Relaxed structures: FeCo2Ga

In FeCo2Ga, a fraction x of the Ga atoms was replaced by In. Every composition used one cell of 16 atoms with 4 of these sites, and the atoms and the lattice relaxed.

Fe4Co8InGa3 (Pm-3m), spin-polarized, relaxed in PBEsol (Quantum ESPRESSO):
{"group": "Pm-3m", "cell": {"a": 5.695}, "sites": [["Co", "8g", 0.2435, 0.2435, 0.2435], ["Fe", "1a", 0, 0, 0], ["Fe", "3c", 0, 0.5, 0.5], ["Ga", "3d", 0, 0, 0.5], ["In", "1b", 0.5, 0.5, 0.5]]}

Fe2Co4InGa (P4/mmm), spin-polarized, relaxed in r2SCAN (VASP):
{"group": "P4/mmm", "cell": {"a": 4.093, "c": 5.855}, "sites": [["Co", "4i", 0, 0.5, 0.2356], ["Fe", "1a", 0, 0, 0], ["Fe", "1d", 0.5, 0.5, 0.5], ["Ga", "1c", 0.5, 0.5, 0], ["In", "1b", 0, 0, 0.5]]}

Fe2Co4InGa (P4/mmm), spin-polarized, relaxed in PBEsol (Quantum ESPRESSO):
{"group": "P4/mmm", "cell": {"a": 4.044, "c": 5.83}, "sites": [["Co", "4i", 0, 0.5, 0.2352], ["Fe", "1a", 0, 0, 0], ["Fe", "1d", 0.5, 0.5, 0.5], ["Ga", "1c", 0.5, 0.5, 0], ["In", "1b", 0, 0, 0.5]]}
